Relaxed structures from a DFT study of interstitial P in HfS2 (P-3m1)

They can include metastable forms and reference structures, such as a clean host or a free molecule. Learned potentials proposed many of the starting structures, and made any amorphous part.

A periodic cell (Hf18PS36, charge -1), relaxed in r2SCAN+rVV10:
55
Lattice="10.8913 0 0 5.4457 9.4321 0 0 0 11.7602" pbc="T T T"
Hf 1.867 3.091 0.098
Hf 3.542 0.099 0.192
S 7.285 2.125 1.276
S 5.489 5.219 1.267
S 9.042 5.204 1.334
S 10.624 1.986 1.413
S 12.718 5.236 1.444
S 7.066 8.173 1.398
S 14.486 8.35 1.356
S 4.122 2.305 1.48
S 10.896 8.377 1.457
P 2.256 1.486 1.962
S 5.401 1.025 4.519
S 9.081 1.029 4.509
S 3.585 4.167 4.516
S 7.245 4.187 4.473
S 10.908 4.167 4.508
S 12.696 7.334 4.471
S 5.429 7.359 4.505
S 9.059 7.369 4.506
S 1.797 1.04 4.692
Hf 5.429 3.14 5.918
Hf 9.06 3.143 5.911
Hf 7.248 6.283 5.908
Hf 10.883 6.288 5.898
Hf 14.507 6.282 5.906
Hf 12.689 9.427 5.914
Hf 12.683 3.139 6.042
Hf 9.059 9.421 6.04
Hf 16.307 9.418 6.011
S 7.245 2.087 7.34
S 5.428 5.237 7.337
S 9.07 5.241 7.332
S 3.658 2.114 7.416
S 10.824 2.109 7.411
S 12.688 5.276 7.374
S 7.237 8.323 7.41
S 10.908 8.356 7.379
S 14.475 8.359 7.376
S 7.322 4.198 10.12
S 9.053 0.997 10.213
S 3.567 4.179 10.247
S 5.403 7.321 10.21
S 5.382 0.97 10.277
S 1.847 1.05 10.317
S 10.975 4.188 10.323
S 12.677 7.315 10.291
S 9.12 7.426 10.349
Hf 5.532 3.18 11.462
Hf 9.119 3.131 11.599
Hf 7.285 6.305 11.59
Hf 7.213 0 11.705
Hf 3.621 6.25 11.704
Hf 16.295 9.399 11.668
Hf 10.875 6.282 11.753

A periodic cell (Hf18PS36, charge +1), relaxed in r2SCAN+rVV10:
55
Lattice="10.8913 0 0 5.4457 9.4321 0 0 0 11.7602" pbc="T T T"
Hf 5.445 3.147 0.046
Hf 7.247 0.005 0.131
Hf 9.054 3.163 0.106
Hf 12.702 3.183 0.069
Hf 7.328 6.282 0.142
Hf 14.478 6.289 0.091
Hf 9.134 9.404 0.149
Hf 10.843 0.026 0.208
S 3.614 2.104 1.488
S 7.242 2.116 1.534
S 10.896 2.146 1.535
S 5.432 5.274 1.478
S 9.111 5.254 1.519
S 12.679 5.253 1.487
S 10.89 8.33 1.523
S 7.254 8.389 1.543
S 14.494 8.368 1.571
S 1.833 1.057 4.432
S 9.054 1.054 4.441
S 5.439 7.304 4.432
S 5.453 1.054 4.456
S 3.636 4.182 4.46
S 7.255 4.173 4.459
S 10.887 4.186 4.474
S 9.086 7.322 4.457
S 12.702 7.331 4.474
Hf 5.446 9.423 5.771
Hf 1.825 3.149 5.889
Hf 5.443 3.135 5.919
Hf 9.061 3.144 5.903
Hf 3.628 6.269 5.893
Hf 7.263 6.264 5.876
Hf 10.889 6.285 5.908
Hf 9.092 9.427 5.871
Hf 12.693 9.429 5.897
S 3.626 2.08 7.332
S 7.256 2.087 7.346
S 10.893 2.07 7.303
S 5.447 5.238 7.336
S 9.064 5.232 7.336
S 12.71 5.23 7.337
S 7.271 8.371 7.268
S 10.885 8.386 7.338
S 14.535 8.387 7.301
P 5.601 9.403 9.487
S 1.937 1.044 10.348
S 5.435 1.044 10.423
S 8.932 1.096 10.406
S 3.625 4.213 10.393
S 7.275 4.227 10.413
S 10.884 4.165 10.371
S 5.473 7.304 10.356
S 9.058 7.356 10.392
S 12.72 7.366 10.38
Hf 10.901 6.29 11.746

A periodic cell (Hf18PS36, charge +3), relaxed in r2SCAN+rVV10:
55
Lattice="10.8913 0 0 5.4457 9.4321 0 0 0 11.7602" pbc="T T T"
Hf 5.471 3.145 0.032
Hf 1.847 3.175 0.009
Hf 9.081 3.172 0.023
Hf 14.49 6.235 0.007
Hf 7.306 6.257 0.016
Hf 9.138 9.425 0.003
S 3.645 2.088 1.423
S 7.289 2.07 1.425
S 9.101 5.242 1.428
S 12.695 5.247 1.431
S 5.453 5.259 1.424
S 10.903 8.353 1.427
S 7.438 8.306 1.548
S 14.368 8.289 1.527
S 10.92 2.287 1.574
Hf 5.447 9.427 2.485
S 1.716 1.001 4.338
S 5.435 1.049 4.338
S 9.164 1.002 4.329
S 3.615 4.198 4.342
S 7.26 4.199 4.336
S 10.885 4.183 4.327
S 12.707 7.348 4.323
S 9.056 7.352 4.329
S 5.441 7.45 4.335
Hf 10.882 6.294 5.722
Hf 5.441 3.151 5.772
Hf 9.072 3.189 5.779
Hf 12.693 3.186 5.788
Hf 7.292 6.271 5.783
Hf 14.47 6.272 5.786
Hf 9.098 9.42 5.788
Hf 12.659 9.418 5.779
Hf 10.874 0.005 6.06
S 3.598 2.092 7.188
S 7.28 2.083 7.182
S 5.434 5.278 7.184
S 9.082 5.251 7.205
S 12.68 5.257 7.207
S 10.887 8.371 7.204
S 10.881 2.158 7.27
S 7.299 8.361 7.265
S 14.461 8.361 7.264
S 5.455 1.058 10.309
S 10.903 4.145 10.325
S 3.652 4.176 10.316
S 7.291 4.194 10.328
S 9.058 7.349 10.319
S 12.735 7.338 10.31
S 1.659 0.943 10.42
S 9.242 0.937 10.4
S 5.446 7.516 10.403
P 5.436 9.414 11.408
Hf 10.902 6.279 11.704
Hf 12.658 9.413 11.758

A periodic cell (Hf18PS36, atomic moments summing to 0.6 μB), relaxed in r2SCAN+rVV10:
55
Lattice="10.8913 0 0 5.4457 9.4321 0 0 0 11.7602" pbc="T T T"
Hf 10.866 6.293 0.013
Hf 1.823 3.142 0.16
Hf 3.549 0.051 0.295
S 7.27 2.12 1.301
S 5.483 5.202 1.29
S 10.598 1.983 1.442
S 9.037 5.196 1.356
S 7.058 8.156 1.435
S 14.476 8.343 1.385
S 12.715 5.258 1.483
S 10.918 8.358 1.504
S 4.15 2.269 1.56
P 2.276 1.537 2.066
S 12.701 7.337 4.447
S 5.423 1.039 4.481
S 9.069 1.037 4.461
S 1.825 1.066 4.537
S 3.605 4.176 4.483
S 7.245 4.188 4.457
S 10.905 4.177 4.473
S 5.432 7.345 4.457
S 9.065 7.358 4.463
Hf 5.438 3.143 5.911
Hf 9.065 3.144 5.887
Hf 7.252 6.289 5.885
Hf 10.883 6.292 5.867
Hf 14.512 6.283 5.872
Hf 12.692 9.428 5.883
Hf 16.286 9.408 5.927
Hf 12.695 3.177 5.989
Hf 9.098 9.411 5.97
S 7.254 2.085 7.321
S 10.868 2.088 7.345
S 5.432 5.245 7.317
S 9.073 5.244 7.31
S 12.693 5.275 7.344
S 7.242 8.376 7.337
S 10.905 8.365 7.346
S 14.5 8.373 7.331
S 3.631 2.093 7.365
S 7.31 4.192 10.135
S 9.05 0.992 10.23
S 5.403 7.317 10.229
S 5.346 0.958 10.33
S 3.539 4.151 10.303
S 12.672 7.308 10.31
S 10.973 4.177 10.357
S 9.108 7.437 10.387
S 1.863 1.054 10.458
Hf 5.548 3.183 11.48
Hf 9.102 3.127 11.63
Hf 7.282 6.294 11.624
Hf 7.204 0 11.717
Hf 3.626 6.249 11.72
Hf 16.252 9.374 11.692

A periodic cell (Hf18PS36, charge +2, atomic moments summing to 0.6 μB), relaxed in r2SCAN+rVV10:
55
Lattice="10.8913 0 0 5.4457 9.4321 0 0 0 11.7602" pbc="T T T"
Hf 5.422 3.158 0.047
Hf 7.222 0.03 0.111
Hf 9.025 3.155 0.095
Hf 12.66 3.21 0.059
Hf 7.323 6.262 0.137
Hf 14.431 6.284 0.061
Hf 9.13 9.39 0.15
Hf 10.809 0.029 0.352
S 3.565 2.1 1.448
S 5.404 5.297 1.448
S 7.199 2.131 1.531
S 9.094 5.265 1.525
S 12.666 5.256 1.488
S 10.876 8.34 1.526
S 10.874 2.175 1.564
S 7.25 8.385 1.557
S 14.444 8.354 1.585
S 1.871 1.063 4.419
S 9.046 1.072 4.429
S 5.464 7.282 4.416
S 5.482 1.062 4.478
S 3.659 4.179 4.472
S 7.276 4.164 4.477
S 10.904 4.174 4.489
S 9.093 7.324 4.476
S 12.726 7.332 4.491
Hf 5.452 9.431 5.661
Hf 3.684 0.003 5.872
Hf 1.849 3.158 5.898
Hf 9.078 3.151 5.927
Hf 7.279 6.245 5.884
Hf 3.649 6.265 5.901
Hf 10.904 6.278 5.913
Hf 12.711 9.421 5.92
Hf 5.457 3.145 5.954
S 10.926 2.023 7.304
S 3.637 2.079 7.345
S 9.08 5.236 7.349
S 12.73 5.233 7.341
S 7.268 8.381 7.265
S 10.9 8.381 7.343
S 14.594 8.393 7.301
S 7.282 2.084 7.359
S 5.464 5.25 7.357
P 5.756 9.297 9.144
S 1.773 0.959 10.39
S 5.407 1.043 10.415
S 3.587 4.213 10.384
S 7.247 4.227 10.406
S 10.856 4.177 10.372
S 5.48 7.435 10.394
S 9.044 7.357 10.39
S 12.695 7.377 10.377
S 9.033 1.067 10.498
Hf 10.872 6.294 11.75

A periodic cell (Hf18PS36, charge +1), relaxed in r2SCAN+rVV10:
55
Lattice="10.8913 0 0 5.4457 9.4321 0 0 0 11.7602" pbc="T T T"
Hf 12.6 3.092 0.034
Hf 14.392 6.269 0.002
Hf 12.526 9.364 0.337
S 3.516 2.029 1.423
S 10.789 2.045 1.41
S 5.319 5.193 1.422
S 8.972 5.177 1.386
S 12.581 5.193 1.411
S 10.548 8.184 1.449
S 7.131 8.324 1.396
S 14.515 8.301 1.503
S 7.216 2.261 1.624
P 6.971 0.549 2.94
S 5.354 1.196 4.206
S 9.473 1.262 4.396
S 3.783 4.306 4.424
S 7.422 4.277 4.421
S 12.83 7.338 4.354
S 5.598 7.444 4.432
S 9.222 7.414 4.429
S 1.965 1.135 4.457
S 11.053 4.305 4.454
Hf 7.462 0.143 5.535
Hf 3.766 6.414 5.844
Hf 7.407 6.381 5.805
Hf 3.707 0.019 5.919
Hf 0.147 0.101 5.917
Hf 1.972 3.236 5.852
Hf 5.606 3.342 5.886
Hf 9.269 3.261 5.913
Hf 11.034 6.396 5.92
S 7.389 2.116 7.161
S 3.841 2.16 7.244
S 14.58 8.534 7.199
S 11.135 8.563 7.18
S 11.067 2.203 7.349
S 5.596 5.348 7.297
S 12.873 5.348 7.305
S 9.209 5.352 7.312
S 7.415 8.441 7.324
S 1.693 1.016 10.293
S 3.507 4.149 10.308
S 10.812 4.124 10.274
S 5.317 7.278 10.3
S 8.937 7.269 10.256
S 5.41 0.97 10.447
S 8.843 0.951 10.435
S 7.14 4.072 10.357
S 12.593 7.392 10.417
Hf 5.24 3.131 11.721
Hf 9.068 3.12 11.673
Hf 10.77 6.245 11.693
Hf 8.92 9.356 11.69
Hf 16.216 9.388 11.698
Hf 7.146 6.228 11.751

A periodic cell (Hf18PS36, charge -1), relaxed in r2SCAN+rVV10:
55
Lattice="10.8913 0 0 5.4457 9.4321 0 0 0 11.7602" pbc="T T T"
Hf 3.688 6.259 0.013
Hf 7.323 0.043 0.07
Hf 5.551 2.977 0.249
S 10.954 2.137 1.298
S 9.167 5.239 1.3
S 3.424 2.032 1.432
S 12.714 5.231 1.36
S 10.723 8.203 1.429
S 7.273 8.364 1.382
S 7.74 2.429 1.504
S 5.505 5.239 1.48
S 14.589 8.39 1.451
P 6.182 1.097 1.987
S 1.787 1.02 4.511
S 9.002 1.018 4.526
S 3.619 4.164 4.511
S 7.19 4.165 4.53
S 10.845 4.176 4.481
S 5.411 7.324 4.481
S 9.026 7.346 4.514
S 12.665 7.364 4.513
S 5.397 1.04 4.691
Hf 9.03 3.13 5.928
Hf 12.667 3.133 5.915
Hf 7.215 6.273 5.929
Hf 10.852 6.274 5.911
Hf 14.488 6.28 5.906
Hf 16.29 9.417 5.921
Hf 5.392 3.134 6.041
Hf 9.017 9.415 6.01
Hf 12.666 9.415 6.051
S 10.852 2.08 7.344
S 9.035 5.228 7.348
S 12.674 5.233 7.335
S 3.536 2.106 7.416
S 7.254 2.106 7.424
S 5.395 5.264 7.388
S 10.841 8.323 7.41
S 14.511 8.346 7.388
S 7.186 8.357 7.385
S 10.99 4.234 10.146
S 1.847 1.018 10.24
S 9.078 7.337 10.232
S 9.107 1.003 10.256
S 5.517 1.074 10.344
S 7.215 4.164 10.309
S 5.474 7.315 10.313
S 12.8 7.385 10.336
S 3.794 4.163 10.384
Hf 9.206 3.201 11.486
Hf 1.897 3.161 11.621
Hf 10.947 6.327 11.628
Hf 0.029 0.012 11.725
Hf 7.292 6.24 11.727
Hf 9.081 9.402 11.695

A periodic cell (Hf18PS36, charge -1), relaxed in r2SCAN+rVV10:
55
Lattice="10.8913 0 0 5.4457 9.4321 0 0 0 11.7602" pbc="T T T"
Hf 3.683 0.004 0.001
Hf 5.501 9.429 0.009
S 9.153 5.225 1.215
S 3.691 2.093 1.444
S 7.342 2.109 1.387
S 10.923 2.113 1.404
S 12.742 5.247 1.397
S 5.534 5.25 1.397
S 7.321 8.34 1.405
S 10.953 8.354 1.39
S 14.574 8.378 1.428
P 8.339 5.353 3.922
S 9.05 1.097 4.42
S 6.825 3.905 4.395
S 1.827 1.094 4.538
S 11.12 4.29 4.454
S 5.402 7.382 4.467
S 12.722 7.397 4.514
S 9.278 7.553 4.478
S 5.374 1.079 4.589
S 3.595 4.195 4.593
Hf 9.006 3.378 5.631
Hf 7.259 0.099 5.926
Hf 10.858 0.073 5.901
Hf 7.207 6.306 5.875
Hf 14.505 6.319 5.932
Hf 3.599 0.01 6.032
Hf 12.649 3.169 6.029
Hf 10.899 6.355 5.963
Hf 5.35 3.137 6.157
S 7.338 2.176 7.337
S 10.755 2.177 7.276
S 9.039 5.255 7.331
S 14.509 8.446 7.35
S 5.431 5.313 7.413
S 12.698 5.309 7.414
S 7.187 8.402 7.353
S 10.921 8.424 7.421
S 3.559 2.091 7.502
S 1.864 1.037 10.332
S 5.5 1.046 10.324
S 9.142 1.005 10.287
S 3.688 4.189 10.324
S 7.278 4.163 10.259
S 11.006 4.157 10.255
S 12.799 7.348 10.289
S 5.473 7.354 10.297
S 9.136 7.382 10.261
Hf 9.146 3.133 11.636
Hf 7.319 6.285 11.634
Hf 10.963 6.283 11.648
Hf 7.32 0.001 11.745
Hf 1.878 3.131 11.757
Hf 5.498 3.14 11.753
Hf 3.692 6.277 11.757

A periodic cell (Hf18PS36, charge +2, atomic moments summing to 0.6 μB), relaxed in r2SCAN+rVV10:
55
Lattice="10.8913 0 0 5.4457 9.4321 0 0 0 11.7602" pbc="T T T"
Hf 12.641 3.131 0.043
Hf 14.454 6.277 0.006
S 10.832 8.411 1.318
S 14.391 8.419 1.343
S 7.153 1.993 1.448
S 3.569 2.051 1.416
S 10.821 2.064 1.437
S 5.364 5.224 1.427
S 9.018 5.225 1.434
S 12.635 5.249 1.435
S 7.199 8.382 1.399
P 6.937 0.344 3.004
S 1.924 1.105 4.445
S 5.489 1.15 4.373
S 7.365 4.232 4.432
S 3.749 4.272 4.44
S 5.533 7.424 4.424
S 9.194 7.414 4.429
S 9.246 1.171 4.462
S 10.997 4.27 4.456
S 12.781 7.424 4.459
Hf 7.365 6.359 5.795
Hf 3.644 0.01 5.933
Hf 0.103 0.086 5.885
Hf 1.924 3.207 5.857
Hf 9.208 3.229 5.921
Hf 5.564 3.325 5.931
Hf 10.974 6.337 5.925
Hf 3.732 6.363 5.854
Hf 7.398 0.077 5.959
S 3.777 2.141 7.259
S 7.351 2.183 7.319
S 11.018 2.171 7.336
S 9.148 5.33 7.316
S 12.821 5.305 7.303
S 5.559 5.35 7.317
S 7.35 8.42 7.316
S 10.999 8.479 7.309
S 14.627 8.454 7.327
S 5.344 1.081 10.241
S 12.632 7.248 10.24
S 1.731 1.07 10.295
S 9.042 1.09 10.261
S 3.538 4.182 10.313
S 10.832 4.171 10.319
S 5.379 7.311 10.315
S 8.995 7.292 10.293
S 7.2 4.121 10.376
Hf 12.648 9.388 11.447
Hf 5.295 3.164 11.724
Hf 9.095 3.169 11.742
Hf 10.816 6.268 11.749
Hf 8.98 9.408 11.665
Hf 16.289 9.412 11.715
Hf 7.19 6.272 11.755

A periodic cell (Hf36PS72, charge -1), relaxed in r2SCAN+rVV10:
109
Lattice="10.8913 -6.2881 -5.8801 0 12.5762 -5.8801 10.8913 6.2881 5.8801" pbc="T T T"
P 13.206 7.853 -9.769
S 9.091 1.033 -7.354
S 12.699 1.052 -7.352
S 18.093 10.431 -7.382
S 10.941 -2.136 -7.333
S 7.266 4.186 -7.34
S 10.887 4.208 -7.276
S 14.499 4.224 -7.287
S 5.449 7.344 -7.349
S 9.098 7.307 -7.276
S 16.271 7.295 -7.276
S 10.914 10.414 -7.291
S 14.462 10.416 -7.282
S 7.261 10.457 -7.339
S 3.632 10.565 -7.294
S 12.678 7.296 -7.07
Hf 10.904 -0.05 -5.922
Hf 9.071 3.111 -5.906
Hf 12.704 3.109 -5.877
Hf 7.239 6.289 -5.905
Hf 9.048 9.427 -5.871
Hf 16.324 9.412 -5.883
Hf 5.407 9.461 -5.907
Hf 14.512 6.249 -5.735
Hf 10.851 6.253 -5.748
Hf 12.68 9.419 -5.738
Hf 3.538 12.692 -5.669
S 10.641 -4.301 -4.485
S 9.077 -1.103 -4.515
S 12.744 -1.045 -4.476
S 7.247 2.058 -4.489
S 10.878 2.05 -4.473
S 14.545 2.051 -4.493
S 5.421 5.229 -4.489
S 3.591 8.38 -4.517
S 7.226 8.375 -4.466
S 18.161 8.365 -4.486
S 1.63 11.335 -4.483
S 9.055 11.548 -4.49
S 16.343 11.525 -4.485
S 19.932 11.489 -4.548
S 9.006 5.187 -4.422
S 12.688 5.155 -4.365
S 16.383 5.184 -4.428
S 10.822 8.388 -4.367
S 14.551 8.388 -4.368
S 5.461 11.539 -4.443
S 12.694 11.571 -4.434
S 19.938 1.006 -1.56
S 7.374 4.248 -1.621
S 10.85 16.744 -1.555
S 1.865 1.047 -1.455
S 5.4 0.981 -1.501
S 9.094 1.006 -1.523
S 12.711 1.014 -1.475
S 16.302 1.014 -1.509
S 3.595 4.195 -1.541
S 10.947 4.198 -1.517
S 14.523 4.182 -1.488
S 18.127 4.18 -1.515
S 12.73 7.333 -1.481
S 16.346 7.323 -1.471
S 5.442 7.361 -1.53
S 9.12 7.36 -1.513
S 7.25 10.477 -1.477
S 10.896 10.46 -1.487
S 14.53 10.469 -1.479
S 9.041 13.584 -1.508
S 12.697 13.571 -1.521
Hf 5.536 3.179 -0.341
Hf 12.712 15.727 -0.154
Hf 7.234 0.018 -0.073
Hf 10.877 -0.022 -0.051
Hf 18.134 -0.024 -0.092
Hf 9.121 3.13 -0.127
Hf 12.725 3.13 -0.059
Hf 16.356 3.116 -0.071
Hf 19.992 3.113 -0.135
Hf 3.657 6.259 -0.088
Hf 7.28 6.311 -0.118
Hf 10.906 6.282 -0.064
Hf 18.167 6.254 -0.052
Hf 9.085 9.433 -0.055
Hf 10.889 12.581 -0.068
Hf 14.514 12.579 -0.057
Hf 9.059 15.691 -0.089
Hf 14.521 -0.023 -0.035
Hf 14.529 6.267 -0.042
Hf 5.443 9.414 -0.048
Hf 12.71 9.428 -0.046
Hf 16.337 9.422 -0.042
Hf 7.257 12.559 -0.033
Hf 1.874 3.081 0.076
S 7.329 2.142 1.272
S 18.124 2.059 1.337
S 9.081 5.228 1.32
S 5.519 5.251 1.273
S 10.862 14.647 1.334
S 10.894 2.093 1.354
S 14.523 2.084 1.378
S 12.709 5.226 1.381
S 16.348 5.21 1.374
S 7.276 8.364 1.362
S 10.898 8.372 1.38
S 14.523 8.368 1.385
S 9.082 11.512 1.384
S 12.699 11.528 1.373
S 4.175 2.321 1.454
Hf 10.866 6.264 5.768

A periodic cell (Hf36PS72, charge +1), relaxed in r2SCAN+rVV10:
109
Lattice="10.8913 -6.2881 -5.8801 0 12.5762 -5.8801 10.8913 6.2881 5.8801" pbc="T T T"
S 16.186 7.419 -7.563
S 3.628 10.47 -7.365
S 10.91 -2.079 -7.299
S 12.728 1.036 -7.298
S 9.101 1.053 -7.294
S 7.291 4.186 -7.302
S 10.904 4.192 -7.304
S 14.522 4.167 -7.332
S 5.477 7.294 -7.332
S 12.702 7.333 -7.321
S 9.09 7.355 -7.299
S 10.89 10.499 -7.286
S 14.546 10.512 -7.329
S 18.213 10.517 -7.306
S 7.289 10.58 -7.185
Hf 9.09 -3.116 -5.863
Hf 7.282 0.013 -5.861
Hf 5.477 3.142 -5.862
Hf 9.095 3.147 -5.861
Hf 12.705 3.122 -5.896
Hf 14.472 6.208 -5.875
Hf 3.663 6.284 -5.867
Hf 7.279 6.274 -5.857
Hf 10.888 6.303 -5.887
Hf 1.854 9.419 -5.87
Hf 5.457 9.4 -5.949
Hf 12.729 9.437 -5.898
Hf 16.393 9.557 -5.88
Hf 0.027 12.584 -5.866
Hf 10.902 12.585 -5.851
Hf 12.683 -3.13 -5.839
Hf 10.9 0.006 -5.848
Hf 14.546 0.036 -5.839
Hf 9.08 9.423 -5.839
Hf 20.044 9.471 -5.811
Hf 7.195 12.532 -5.502
S 16.449 5.329 -4.614
S 18.16 8.315 -4.591
S 14.612 8.353 -4.55
S 10.901 -4.178 -4.421
S 9.093 -1.039 -4.417
S 12.723 -1.034 -4.422
S 7.289 2.096 -4.42
S 10.919 2.104 -4.424
S 14.553 2.128 -4.44
S 5.486 5.231 -4.425
S 9.109 5.243 -4.429
S 12.734 5.234 -4.446
S 3.659 8.36 -4.448
S 7.255 8.372 -4.446
S 10.94 8.38 -4.439
S 5.208 11.352 -4.422
S 1.823 11.534 -4.443
S 12.752 11.518 -4.443
S 16.373 11.542 -4.448
S 19.989 11.567 -4.418
S 9.18 11.482 -4.331
P 6.969 13.133 -2.924
S 7.293 10.396 -1.527
S 1.812 1.08 -1.437
S 12.709 1.064 -1.413
S 16.364 1.069 -1.428
S 19.996 1.076 -1.431
S 3.64 4.199 -1.408
S 10.93 4.193 -1.408
S 14.547 4.201 -1.425
S 18.18 4.209 -1.428
S 5.476 7.318 -1.411
S 9.101 7.319 -1.418
S 12.737 7.334 -1.42
S 16.369 7.339 -1.424
S 10.952 10.502 -1.41
S 14.56 10.465 -1.427
S 12.76 13.613 -1.409
S 9.396 13.761 -1.436
S 10.926 16.795 -1.414
S 5.546 1.034 -1.269
S 7.285 4.123 -1.303
S 8.987 1.023 -1.24
Hf 7.375 12.636 -0.349
Hf 3.604 -0.019 -0.051
Hf 14.524 0.024 -0.013
Hf 18.2 0.054 -0.014
Hf 5.35 3.183 0.022
Hf 9.218 3.174 0.017
Hf 12.773 3.16 0.043
Hf 16.371 3.164 0.002
Hf 7.291 6.299 0.043
Hf 10.925 6.327 0.036
Hf 14.558 6.298 0.015
Hf 12.756 9.437 0.004
Hf 5.476 9.453 -0.004
Hf 9.125 9.452 -0.018
Hf 10.959 12.575 0.093
S 9.021 11.579 1.331
S 3.613 2.081 1.449
S 14.563 2.094 1.449
S 7.29 8.422 1.43
S 10.911 8.41 1.443
S 10.955 2.107 1.479
S 18.173 2.112 1.451
S 16.365 5.244 1.452
S 5.452 5.262 1.471
S 9.127 5.266 1.465
S 12.742 5.255 1.453
S 14.555 8.381 1.455
S 12.774 11.507 1.476
S 10.946 14.696 1.506
S 7.298 2.291 1.706

A periodic cell (Hf36PS72, charge +3), relaxed in r2SCAN+rVV10:
109
Lattice="10.8913 -6.2881 -5.8801 0 12.5762 -5.8801 10.8913 6.2881 5.8801" pbc="T T T"
Hf 10.896 6.29 -9.28
S 9.077 1.051 -7.363
S 12.713 1.05 -7.363
S 7.251 4.183 -7.367
S 14.539 4.183 -7.366
S 10.895 4.29 -7.381
S 5.452 7.331 -7.363
S 9.165 7.287 -7.381
S 12.625 7.286 -7.38
S 16.339 7.332 -7.362
S 7.271 10.479 -7.361
S 10.895 10.492 -7.36
S 14.52 10.479 -7.361
S 10.895 -2.139 -7.26
S 3.598 10.498 -7.258
S 18.192 10.499 -7.26
Hf 10.895 0.031 -5.922
Hf 9.028 3.123 -5.931
Hf 12.762 3.123 -5.93
Hf 7.222 6.252 -5.931
Hf 14.569 6.252 -5.93
Hf 5.479 9.415 -5.92
Hf 16.313 9.415 -5.921
Hf 9.09 9.485 -5.927
Hf 12.701 9.486 -5.927
Hf 9.055 -3.071 -5.8
Hf 12.736 -3.071 -5.801
Hf 1.872 9.37 -5.796
Hf 19.917 9.37 -5.797
Hf 3.712 12.559 -5.801
Hf 18.078 12.558 -5.801
Hf 10.894 6.286 -5.689
S 9.073 -0.98 -4.452
S 12.717 -0.979 -4.454
S 7.258 2.1 -4.497
S 14.533 2.1 -4.497
S 10.895 2.152 -4.53
S 5.45 5.229 -4.496
S 9.038 5.215 -4.457
S 12.752 5.215 -4.457
S 16.34 5.229 -4.496
S 3.692 8.341 -4.451
S 18.098 8.34 -4.451
S 7.314 8.352 -4.526
S 10.896 8.427 -4.453
S 14.477 8.353 -4.527
S 5.513 11.497 -4.451
S 9.088 11.53 -4.492
S 12.702 11.531 -4.492
S 16.278 11.496 -4.45
S 10.896 -3.977 -4.246
S 2.006 11.423 -4.245
S 19.785 11.423 -4.246
S 9.076 1.065 -1.479
S 12.714 1.064 -1.478
S 10.896 4.197 -1.457
S 5.464 7.321 -1.479
S 9.085 7.333 -1.456
S 12.705 7.332 -1.456
S 16.326 7.32 -1.478
S 7.285 10.474 -1.48
S 14.505 10.473 -1.479
S 5.395 1.042 -1.428
S 16.396 1.041 -1.428
S 3.601 4.145 -1.429
S 18.189 4.145 -1.428
S 7.248 4.182 -1.45
S 14.542 4.182 -1.449
S 10.895 10.499 -1.448
S 9.102 13.676 -1.428
S 12.687 13.676 -1.427
S 1.658 0.952 -1.291
S 20.132 0.951 -1.291
S 10.895 16.952 -1.287
Hf 10.895 0.039 -0.051
Hf 5.485 9.411 -0.054
Hf 16.307 9.411 -0.054
Hf 14.521 12.549 -0.05
Hf 7.283 0.016 -0.048
Hf 14.507 0.016 -0.047
Hf 5.466 3.153 0.016
Hf 9.084 3.161 -0.023
Hf 12.707 3.16 -0.021
Hf 16.325 3.152 0.017
Hf 3.659 6.294 -0.05
Hf 7.282 6.282 -0.021
Hf 10.895 6.286 -0.014
Hf 14.508 6.281 -0.02
Hf 18.132 6.294 -0.049
Hf 9.092 9.419 -0.021
Hf 12.697 9.418 -0.021
Hf 7.27 12.549 -0.05
Hf 10.894 12.556 0.018
S 7.274 2.082 1.414
S 10.895 2.094 1.41
S 14.516 2.081 1.416
S 9.079 5.237 1.422
S 12.711 5.237 1.423
S 5.443 5.253 1.415
S 16.348 5.253 1.415
S 7.264 8.383 1.413
S 10.894 8.383 1.423
S 14.527 8.383 1.412
S 9.064 11.525 1.416
S 12.726 11.525 1.415
S 3.636 2.095 1.461
S 18.154 2.094 1.462
S 10.894 14.669 1.464
P 10.894 6.283 5.548
